Relaxed structures: CoIr

The Ir and Co atoms of CoIr were arranged in different patterns on the sites that they share. All patterns used one cell of 8 atoms, and the atoms and the lattice relaxed.

CoIr (P4/nmm), P4/nmm order with 17% unlike pairs, spin-polarized, relaxed in PBE (VASP):
{"group": "P4/nmm", "origin": 2, "cell": {"a": 2.7, "c": 14.086}, "sites": [["Co", "2c", 0.25, 0.25, 0.4455], ["Co", "2c", 0.25, 0.25, 0.6652], ["Ir", "2c", 0.25, 0.25, 0.2076], ["Ir", "2c", 0.25, 0.25, 0.9304]]}

CoIr (P4/nmm), P4/nmm order with 50% unlike pairs, spin-polarized, relaxed in PBE (VASP):
{"group": "P4/nmm", "origin": 2, "cell": {"a": 2.665, "c": 14.337}, "sites": [["Co", "2c", 0.25, 0.25, 0.556], ["Co", "2c", 0.25, 0.25, 0.8063], ["Ir", "2c", 0.25, 0.25, 0.0685], ["Ir", "2c", 0.25, 0.25, 0.3185]]}

CoIr (P4mm), spin-polarized, relaxed in PBE (VASP):
{"group": "P4mm", "cell": {"a": 2.68, "c": 14.253}, "sites": [["Co", "1a", 0, 0, 0.7267], ["Co", "1b", 0.5, 0.5, 0.3646], ["Co", "1b", 0.5, 0.5, 0.6159], ["Co", "1b", 0.5, 0.5, 0.8375], ["Ir", "1a", 0, 0, 0.239], ["Ir", "1a", 0, 0, 0.4896], ["Ir", "1a", 0, 0, 0.9644], ["Ir", "1b", 0.5, 0.5, 0.1013]]}
